Relaxed structures: VCo2Sn

In VCo2Sn, one V atom in 8 was replaced by Mn or Ta. All runs used one cell of 32 atoms, in which the atoms and the lattice relaxed.

Mn substituting for V in VCo2Sn (Fm-3m), 1 in 8, spin-polarized, relaxed in PBE (Quantum ESPRESSO):
{"group": "Fm-3m", "cell": {"a": 12.03}, "sites": [["Co", "32f", 0.1254, 0.1254, 0.3746], ["Co", "32f", 0.1264, 0.1264, 0.1264], ["Mn", "4a", 0, 0, 0], ["Sn", "8c", 0.25, 0.25, 0.25], ["Sn", "24e", 0, 0, 0.2494], ["V", "4b", 0, 0, 0.5], ["V", "24d", 0, 0.25, 0.25]]}

Ta substituting for V in VCo2Sn (Fm-3m), 1 in 8, spin-polarized, relaxed in PBE (Quantum ESPRESSO):
{"group": "Fm-3m", "cell": {"a": 12.079}, "sites": [["Co", "32f", 0.1248, 0.1248, 0.1248], ["Co", "32f", 0.1258, 0.1258, 0.3742], ["Sn", "8c", 0.25, 0.25, 0.25], ["Sn", "24e", 0, 0, 0.253], ["Ta", "4a", 0, 0, 0], ["V", "4b", 0, 0, 0.5], ["V", "24d", 0, 0.25, 0.25]]}
